Computed properties of ZrTi2Mn3Ir3Co3 (Imm2)

ZrTi2Mn3Ir3Co3 was derived from TiMnIrCo (F-43m) by replacing 33.3% of the Ti by Zr in an ordered pattern.

Our DFT code relaxed the cell in r2SCAN, with our DFT code's soft PAW datasets, plane waves to 500 eV, Gaussian smearing of 0.1 eV. A copy was also relaxed with PBEsol (our DFT code) and the machine-learned potential PET-OMat-S.

Computing times, on virtual CPUs of a shared AMD EPYC server
Method | k-points | One run
r2SCAN (our DFT code) | 7×7×7 | 4.3 min on 2 CPUs
PBEsol (our DFT code) | 7×7×7 | 2.7 min on 2 CPUs
rMS-RPBEl (VASP) | 7×7×7 | not given
r2SCAN (our DFT code, second run) | 7×7×7 | 2.3 min on 2 CPUs
PET-OMat-S | n/a | under 1 s on 1 CPU
PBEsol+DMFT (w2dynamics) | 8×8×8 | not given
One run is the wall time to compute the 12-atom cell from scratch, at fixed geometry with those k-points, plus any analysis of its bands, orbitals and charges, which differs between methods. DMFT's k-points and times are for primitive cells, which can have fewer atoms, and one run covers its bands and all the iterations of its loop.

r2SCAN tends to overstate a metal's moments. The formation energy's elemental references include antiferromagnetic fcc Mn. Bulk ZrTi2Mn3Ir3Co3 was computed with parallel spins. At its relaxed geometry under PBEsol, one antiparallel start ends about 35 meV per magnetic atom higher, and no other order was tried.

Property | r2SCAN | PBEsol | PET-OMat-S
Formation energy (eV/atom) | −0.591 | −0.355 | −0.426
Spin moment per atom (μB) | 1.26 | 1.23 | n/a
Volume per atom (Å³) | 14.25 | 13.68 | 14.29
Bulk modulus (GPa) | n/a | 205 | 166

It has no band gap in r2SCAN. The hybrid HSE06 in our DFT code has no result, as its electronic state failed the program's own checks. Dynamical mean-field theory (PBEsol+DMFT in w2dynamics; U = 7.3 eV and J = 0.88 eV on Co d; U = 6 eV and J = 0.76 eV on Mn d; U = 3.7 eV and J = 0.57 eV on Ti d) describes the paramagnet at 600 K. Such results depend on U and J. The paramagnet is a bad metal, in which d electrons of Mn scatter too strongly to form quasiparticles, so it has no mass enhancement. It has unscreened d moments of up to 3.8 μB.

At 0 K, r2SCAN finds no imaginary vibration at the zone centre. Its r2SCAN energy of mixing from TiMnIrCo and ZrMnIrCo in the F-43m structure is +10 meV/atom.

The crystal is orthorhombic (Imm2). Its primitive cell in extended XYZ format, in Å:
12
Lattice="0 3.0503 3.0503 6.1266 0 0 3.0633 6.1004 -3.0501" pbc="T T T"
Zr 6.125 0 0
Ti 3.064 3.062 -0.012
Ti 6.127 6.089 0.012
Mn 3.076 0 0
Mn 6.118 3.043 0.007
Mn 3.055 6.107 -0.007
Co 4.522 1.525 1.525
Co 1.568 4.607 1.493
Co 4.631 4.543 -1.493
Ir 1.615 1.525 1.525
Ir 4.556 4.613 1.488
Ir 7.619 4.538 -1.487